Crystal record: Sc4AgZn2Al (C2)

This crystal was modelled from Sc4AgZn2Al (R-3m) by rearranging the Al and Ag atoms into a pattern of space group C2.

Method
We optimised the atoms and lattice with plane-wave r2SCAN in VASP, keeping the symmetry. For comparison we relaxed it with PBEsol (VASP) and the machine-learned potential PET-MAD-S 1.6.

Computing times, on virtual CPUs of a shared Intel Xeon server
Method | k-points | One run
r2SCAN (VASP) | 5×5×4 | 12 min on 16 CPUs
PBEsol (VASP) | 5×5×4 | 3.1 min on 16 CPUs
PET-MAD-S 1.6 | n/a | under 1 s on 1 CPU
One run is the wall time to compute the 24-atom cell from scratch, at fixed geometry with those k-points, plus any analysis of its bands, orbitals and charges, which differs between methods.

The density of states is a broadened average over interpolated bands, and can be 20% or more from the value at the Fermi level itself. The k-mesh alone can make changes of about 3% in the density of states, so its trend here is hardly resolved.

Structure
data_Sc4AgZn2Al
_symmetry_space_group_name_H-M 'C2'
_symmetry_Int_Tables_number 5
_cell_length_a 8.262
_cell_length_b 14.307
_cell_length_c 8.262
_cell_angle_alpha 90
_cell_angle_beta 109.5
_cell_angle_gamma 90
loop_
_atom_site_label
_atom_site_fract_x
_atom_site_fract_y
_atom_site_fract_z
Al1 0 0.4992 0.5
Al2 0 0.1661 0.5
Ag1 0 0.8355 0.5
Sc1 0.3748 0.4999 0.625
Sc2 0.1235 0.6667 0.3745
Sc3 0.126 0.3329 0.3741
Sc4 0.3759 0.3333 0.1244
Sc5 0.1244 0.4997 0.8754
Sc6 0.3732 0.6676 0.1245
Zn1 0.248 0.0008 0.7484
Zn2 0.2471 0.1638 0.2504
Zn3 0.2464 0.3351 0.7461
Al3 0 0.0018 0
Ag2 0 0.6646 0
Ag3 0 0.3335 0

Properties
Method | Formation energy (eV/atom) | Volume per atom (Å³) | Bulk modulus (GPa) | Density of states within 0.4 eV of E_F (states/eV per atom)
r2SCAN | −0.401 | 19.18 | n/a | 0.70
PBEsol | −0.380 | 18.64 | n/a | 0.81
PET-MAD-S 1.6 | −0.419 | 19.19 | 74 | n/a

It has no band gap in r2SCAN, and the states at the Fermi level are mainly Sc d.

Stability
At 0 K, PET-MAD-S 1.6 finds no imaginary vibration at the zone centre.